Relaxed structures: WRuNi2

In WRuNi2, one Ru atom in 8 was replaced by Ir or Pt. All runs used one cell of 32 atoms, in which the atoms and the lattice relaxed.

WRuNi2 (P4/mmm), relaxed in N12 (VASP):
{"group": "P4/mmm", "cell": {"a": 3.624, "c": 3.786}, "sites": [["Ni", "2e", 0, 0.5, 0.5], ["Ru", "1c", 0.5, 0.5, 0], ["W", "1a", 0, 0, 0]]}

WRuNi2 (P4/mmm), relaxed in r2SCAN+rVV10+SOC (our DFT code):
{"group": "P4/mmm", "cell": {"a": 3.624, "c": 3.77}, "sites": [["Ni", "2e", 0, 0.5, 0.5], ["Ru", "1c", 0.5, 0.5, 0], ["W", "1a", 0, 0, 0]]}

Ir substituting for Ru in WRuNi2 (P4/mmm), 1 in 8, relaxed in r2SCAN (our DFT code):
{"group": "I4/mmm", "cell": {"a": 10.295, "c": 7.559}, "sites": [["Ir", "2a", 0, 0, 0], ["Ni", "16k", 0.1252, 0.3748, 0.25], ["Ni", "16m", 0.1251, 0.1251, 0.249], ["Ru", "2b", 0, 0, 0.5], ["Ru", "4c", 0, 0.5, 0], ["Ru", "8h", 0.2493, 0.2493, 0.5], ["W", "8i", 0, 0.2526, 0], ["W", "8j", 0, 0.2498, 0.5]]}

Ir substituting for Ru in WRuNi2 (P4/mmm), 1 in 8, relaxed in PBEsol (our DFT code):
{"group": "I4/mmm", "cell": {"a": 10.268, "c": 7.524}, "sites": [["Ir", "2a", 0, 0, 0], ["Ni", "16k", 0.1252, 0.3748, 0.25], ["Ni", "16m", 0.1251, 0.1251, 0.2491], ["Ru", "2b", 0, 0, 0.5], ["Ru", "4c", 0, 0.5, 0], ["Ru", "8h", 0.2494, 0.2494, 0.5], ["W", "8i", 0, 0.2526, 0], ["W", "8j", 0, 0.2498, 0.5]]}

Ir substituting for Ru in WRuNi2 (P4/mmm), 1 in 8, relaxed in N12 (VASP):
{"group": "I4/mmm", "cell": {"a": 10.264, "c": 7.569}, "sites": [["Ir", "2a", 0, 0, 0], ["Ni", "16k", 0.1253, 0.3747, 0.25], ["Ni", "16m", 0.1251, 0.1251, 0.2489], ["Ru", "2b", 0, 0, 0.5], ["Ru", "4c", 0, 0.5, 0], ["Ru", "8h", 0.2493, 0.2493, 0.5], ["W", "8i", 0, 0.2525, 0], ["W", "8j", 0, 0.2498, 0.5]]}

Ir substituting for Ru in WRuNi2 (P4/mmm), 1 in 8, relaxed in r2SCAN+rVV10+SOC (our DFT code):
{"group": "I4/mmm", "cell": {"a": 10.272, "c": 7.528}, "sites": [["Ir", "2a", 0, 0, 0], ["Ni", "16k", 0.1252, 0.3748, 0.25], ["Ni", "16m", 0.1251, 0.1251, 0.249], ["Ru", "2b", 0, 0, 0.5], ["Ru", "4c", 0, 0.5, 0], ["Ru", "8h", 0.2493, 0.2493, 0.5], ["W", "8i", 0, 0.2525, 0], ["W", "8j", 0, 0.2498, 0.5]]}

Ir substituting for Ru in WRuNi2 (P4/mmm), 1 in 8, relaxed in HSE06 (our DFT code):
{"group": "I4/mmm", "cell": {"a": 10.231, "c": 7.572}, "sites": [["Ir", "2a", 0, 0, 0], ["Ni", "16k", 0.1253, 0.3747, 0.25], ["Ni", "16m", 0.125, 0.125, 0.249], ["Ru", "2b", 0, 0, 0.5], ["Ru", "4c", 0, 0.5, 0], ["Ru", "8h", 0.2492, 0.2492, 0.5], ["W", "8i", 0, 0.2529, 0], ["W", "8j", 0, 0.2498, 0.5]]}

Pt substituting for Ru in WRuNi2 (P4/mmm), 1 in 8, relaxed in r2SCAN (our DFT code):
{"group": "I4/mmm", "cell": {"a": 10.319, "c": 7.544}, "sites": [["Ni", "16k", 0.1258, 0.3742, 0.25], ["Ni", "16m", 0.126, 0.126, 0.2492], ["Pt", "2a", 0, 0, 0], ["Ru", "2b", 0, 0, 0.5], ["Ru", "4c", 0, 0.5, 0], ["Ru", "8h", 0.2496, 0.2496, 0.5], ["W", "8i", 0, 0.2554, 0], ["W", "8j", 0, 0.2494, 0.5]]}

Pt substituting for Ru in WRuNi2 (P4/mmm), 1 in 8, relaxed in PBEsol (our DFT code):
{"group": "I4/mmm", "cell": {"a": 10.292, "c": 7.509}, "sites": [["Ni", "16k", 0.1258, 0.3742, 0.25], ["Ni", "16m", 0.126, 0.126, 0.2493], ["Pt", "2a", 0, 0, 0], ["Ru", "2b", 0, 0, 0.5], ["Ru", "4c", 0, 0.5, 0], ["Ru", "8h", 0.2497, 0.2497, 0.5], ["W", "8i", 0, 0.2554, 0], ["W", "8j", 0, 0.2494, 0.5]]}

Pt substituting for Ru in WRuNi2 (P4/mmm), 1 in 8, relaxed in N12 (VASP):
{"group": "I4/mmm", "cell": {"a": 10.284, "c": 7.558}, "sites": [["Ni", "16k", 0.1259, 0.3741, 0.25], ["Ni", "16m", 0.1259, 0.1259, 0.2489], ["Pt", "2a", 0, 0, 0], ["Ru", "2b", 0, 0, 0.5], ["Ru", "4c", 0, 0.5, 0], ["Ru", "8h", 0.2496, 0.2496, 0.5], ["W", "8i", 0, 0.2555, 0], ["W", "8j", 0, 0.2494, 0.5]]}

Pt substituting for Ru in WRuNi2 (P4/mmm), 1 in 8, relaxed in r2SCAN+rVV10+SOC (our DFT code):
{"group": "I4/mmm", "cell": {"a": 10.295, "c": 7.512}, "sites": [["Ni", "16k", 0.1258, 0.3742, 0.25], ["Ni", "16m", 0.1259, 0.1259, 0.2491], ["Pt", "2a", 0, 0, 0], ["Ru", "2b", 0, 0, 0.5], ["Ru", "4c", 0, 0.5, 0], ["Ru", "8h", 0.2495, 0.2495, 0.5], ["W", "8i", 0, 0.2552, 0], ["W", "8j", 0, 0.2495, 0.5]]}

Pt substituting for Ru in WRuNi2 (P4/mmm), 1 in 8, relaxed in HSE06 (our DFT code):
{"group": "I4/mmm", "cell": {"a": 10.254, "c": 7.559}, "sites": [["Ni", "16k", 0.126, 0.374, 0.25], ["Ni", "16m", 0.1259, 0.1259, 0.2493], ["Pt", "2a", 0, 0, 0], ["Ru", "2b", 0, 0, 0.5], ["Ru", "4c", 0, 0.5, 0], ["Ru", "8h", 0.2494, 0.2494, 0.5], ["W", "8i", 0, 0.256, 0], ["W", "8j", 0, 0.2495, 0.5]]}
